Computed properties of In5N2P2As (Imm2)

In5N2P2As was derived from Ga5N2P2As (Imm2; itself made from GaP by substitution) by replacing Ga by In.

Method
Structure relaxed by r2SCAN in our DFT code. Also run on that structure: the hybrid HSE06 (VASP). Relaxed separately: PBEsol (our DFT code).

Computing times, on virtual CPUs of a shared AMD EPYC server
Method | k-points | One run
r2SCAN (our DFT code) | 6×6×6 | 1.7 min on 1 CPU
r2SCAN (VASP) | 6×6×6 | not given
PBEsol (our DFT code) | 6×6×6 | 68 s on 1 CPU
r2SCANh (VASP) | 4×4×4 | not given
HSE06 (VASP) | 4×4×4 | not given
One run is the wall time to compute the 10-atom cell from scratch, at fixed geometry with those k-points, plus any analysis of its bands, orbitals and charges, which differs between methods.

The formation energy's elemental references include orthorhombic P. The hardness isn't simulated, but is estimated as 0.151 times the shear modulus, by Teter's empirical rule. In tests on known covalent crystals, that was typically within 20% of the measured hardness, and at times 50% off. It leaves out the hardening of real samples by alloying, dopants and other defects.

Structure
The crystal is orthorhombic (Imm2). Its primitive cell in extended XYZ format, in Å:
10
Lattice="0 -3.9967 0 -3.9987 0 0 1.9994 -1.9983 -13.4783" pbc="T T T"
N 0 -1.998 -7.084
N -1.999 -3.997 -9.006
P -1.999 -3.997 -4.488
P 0 -1.998 -1.409
In -1.999 -1.998 -13.342
In -1.999 -1.998 -2.954
In 0 -3.997 -6.026
In -1.999 -1.998 -8.044
In 0 -3.997 -10.068
As 0 -1.998 -11.71

Properties
Band gap (eV): r2SCAN gives 0.00, HSE06 gives 0.29, PBEsol gives 0.00
Formation energy (eV/atom): r2SCAN gives −0.137, PBEsol gives 0.000
Volume per atom (Å³): r2SCAN gives 21.54, PBEsol gives 21.31
Bulk modulus (GPa): PBEsol gives 83
Vickers hardness estimate (GPa): PBEsol gives 4.9
Shear modulus (GPa): PBEsol gives 32

It has no band gap in r2SCAN. mBJ in the program VASP has no result, as it failed a test of convergence.

Stability
At 0 K, r2SCAN finds no imaginary vibration at the zone centre.